Relaxed structures: TiWS2Te2

In TiWS2Te2, every Ti atom was replaced by V, Zr or Sn. Each began in the structure of TiWS2Te2, and the atoms and the lattice relaxed within its symmetry.

TiWS2Te2 (P3m1), relaxed in r2SCAN+rVV10 (our DFT code):
{"group": "P3m1", "cell": {"a": 3.437, "c": 13.192}, "sites": [["S", "1a", 0, 0, 0.1134], ["S", "1b", "1/3", "2/3", 0.8832], ["Te", "1a", 0, 0, 0.3638], ["Te", "1b", "1/3", "2/3", 0.6348], ["Ti", "1a", 0, 0, 0.7826], ["W", "1b", "1/3", "2/3", 0.2223]]}

TiWS2Te2 (P3m1), relaxed in optB88-vdW (VASP):
{"group": "P3m1", "cell": {"a": 3.459, "c": 13.223}, "sites": [["S", "1a", 0, 0, 0.1121], ["S", "1b", "1/3", "2/3", 0.8841], ["Te", "1a", 0, 0, 0.3644], ["Te", "1b", "1/3", "2/3", 0.6343], ["Ti", "1a", 0, 0, 0.7835], ["W", "1b", "1/3", "2/3", 0.2216]]}

TiWS2Te2 (P3m1), relaxed in vdW-DF2 (VASP):
{"group": "P3m1", "cell": {"a": 3.582, "c": 13.734}, "sites": [["S", "1a", 0, 0, 0.1139], ["S", "1b", "1/3", "2/3", 0.8815], ["Te", "1a", 0, 0, 0.3587], ["Te", "1b", "1/3", "2/3", 0.64], ["Ti", "1a", 0, 0, 0.786], ["W", "1b", "1/3", "2/3", 0.2198]]}

TiWS2Te2 (P3m1), relaxed in rev-vdW-DF2 (CP2K):
{"group": "P3m1", "cell": {"a": 3.454, "c": 13.159}, "sites": [["S", "1a", 0, 0, 0.1112], ["S", "1b", "1/3", "2/3", 0.8854], ["Te", "1a", 0, 0, 0.3655], ["Te", "1b", "1/3", "2/3", 0.6333], ["Ti", "1a", 0, 0, 0.7841], ["W", "1b", "1/3", "2/3", 0.2205]]}

VWS2Te2 (P3m1), spin-polarized, relaxed in r2SCAN+rVV10 (our DFT code):
{"group": "P3m1", "cell": {"a": 3.371, "c": 13.211}, "sites": [["S", "1a", 0, 0, 0.1116], ["S", "1b", "1/3", "2/3", 0.8811], ["Te", "1a", 0, 0, 0.3653], ["Te", "1b", "1/3", "2/3", 0.639], ["V", "1a", 0, 0, 0.7808], ["W", "1b", "1/3", "2/3", 0.2222]]}

VWS2Te2 (P3m1), spin-polarized, relaxed in vdW-DF2 (VASP):
{"group": "P3m1", "cell": {"a": 3.512, "c": 13.771}, "sites": [["S", "1a", 0, 0, 0.1123], ["S", "1b", "1/3", "2/3", 0.8797], ["Te", "1a", 0, 0, 0.3598], ["Te", "1b", "1/3", "2/3", 0.6442], ["V", "1a", 0, 0, 0.7843], ["W", "1b", "1/3", "2/3", 0.2197]]}

ZrWS2Te2 (P3m1), relaxed in r2SCAN+rVV10 (our DFT code):
{"group": "P3m1", "cell": {"a": 3.534, "c": 13.271}, "sites": [["S", "1a", 0, 0, 0.1175], ["S", "1b", "1/3", "2/3", 0.891], ["Te", "1a", 0, 0, 0.3613], ["Te", "1b", "1/3", "2/3", 0.626], ["W", "1b", "1/3", "2/3", 0.2232], ["Zr", "1a", 0, 0, 0.7808]]}

ZrWS2Te2 (P3m1), relaxed in optB88-vdW (VASP):
{"group": "P3m1", "cell": {"a": 3.547, "c": 13.337}, "sites": [["S", "1a", 0, 0, 0.1164], ["S", "1b", "1/3", "2/3", 0.8922], ["Te", "1a", 0, 0, 0.3619], ["Te", "1b", "1/3", "2/3", 0.6253], ["W", "1b", "1/3", "2/3", 0.2226], ["Zr", "1a", 0, 0, 0.7817]]}

ZrWS2Te2 (P3m1), relaxed in vdW-DF2 (VASP):
{"group": "P3m1", "cell": {"a": 3.683, "c": 13.781}, "sites": [["S", "1a", 0, 0, 0.1176], ["S", "1b", "1/3", "2/3", 0.8888], ["Te", "1a", 0, 0, 0.3571], ["Te", "1b", "1/3", "2/3", 0.6321], ["W", "1b", "1/3", "2/3", 0.2209], ["Zr", "1a", 0, 0, 0.7836]]}

ZrWS2Te2 (P3m1), relaxed in rev-vdW-DF2 (CP2K):
{"group": "P3m1", "cell": {"a": 3.529, "c": 13.347}, "sites": [["S", "1a", 0, 0, 0.1152], ["S", "1b", "1/3", "2/3", 0.8943], ["Te", "1a", 0, 0, 0.3621], ["Te", "1b", "1/3", "2/3", 0.6242], ["W", "1b", "1/3", "2/3", 0.2212], ["Zr", "1a", 0, 0, 0.783]]}

SnWS2Te2 (P3m1), unstable to distortion according to a learned potential, relaxed in r2SCAN+rVV10 (our DFT code):
{"group": "P3m1", "cell": {"a": 3.402, "c": 15.119}, "sites": [["S", "1a", 0, 0, 0.1213], ["S", "1b", "1/3", "2/3", 0.9257], ["Sn", "1a", 0, 0, 0.8209], ["Te", "1a", 0, 0, 0.3408], ["Te", "1b", "1/3", "2/3", 0.5762], ["W", "1b", "1/3", "2/3", 0.2151]]}

SnWS2Te2 (P3m1), unstable to distortion according to a learned potential, relaxed in rVV10 (our DFT code):
{"group": "P3m1", "cell": {"a": 3.477, "c": 14.865}, "sites": [["S", "1a", 0, 0, 0.1196], ["S", "1b", "1/3", "2/3", 0.9225], ["Sn", "1a", 0, 0, 0.8145], ["Te", "1a", 0, 0, 0.3453], ["Te", "1b", "1/3", "2/3", 0.5827], ["W", "1b", "1/3", "2/3", 0.2156]]}

SnWS2Te2 (P3m1), unstable to distortion according to a learned potential, relaxed in vdW-DF2 (VASP):
{"group": "P3m1", "cell": {"a": 3.577, "c": 15.955}, "sites": [["S", "1a", 0, 0, 0.1238], ["S", "1b", "1/3", "2/3", 0.9274], ["Sn", "1a", 0, 0, 0.8276], ["Te", "1a", 0, 0, 0.3341], ["Te", "1b", "1/3", "2/3", 0.574], ["W", "1b", "1/3", "2/3", 0.2131]]}

ZrWS2Te2 (P3m1), held on the lattice of TiWS2Te2, relaxed in r2SCAN+rVV10 (our DFT code):
{"group": "P3m1", "cell": {"a": 3.437, "c": 13.194}, "sites": [["S", "1a", 0, 0, 0.1144], ["S", "1b", "1/3", "2/3", 0.8958], ["Te", "1a", 0, 0, 0.3641], ["Te", "1b", "1/3", "2/3", 0.621], ["W", "1b", "1/3", "2/3", 0.2231], ["Zr", "1a", 0, 0, 0.7816]]}

ZrWS2Te2 (P3m1), held on the lattice of TiWS2Te2, relaxed in rVV10 (our DFT code):
{"group": "P3m1", "cell": {"a": 3.485, "c": 13.195}, "sites": [["S", "1a", 0, 0, 0.112], ["S", "1b", "1/3", "2/3", 0.8979], ["Te", "1a", 0, 0, 0.3655], ["Te", "1b", "1/3", "2/3", 0.6197], ["W", "1b", "1/3", "2/3", 0.2218], ["Zr", "1a", 0, 0, 0.7832]]}

ZrWS2Te2 (P3m1), held on the lattice of TiWS2Te2, relaxed in vdW-DF2 (VASP):
{"group": "P3m1", "cell": {"a": 3.582, "c": 13.732}, "sites": [["S", "1a", 0, 0, 0.1154], ["S", "1b", "1/3", "2/3", 0.8921], ["Te", "1a", 0, 0, 0.3597], ["Te", "1b", "1/3", "2/3", 0.6283], ["W", "1b", "1/3", "2/3", 0.221], ["Zr", "1a", 0, 0, 0.7835]]}
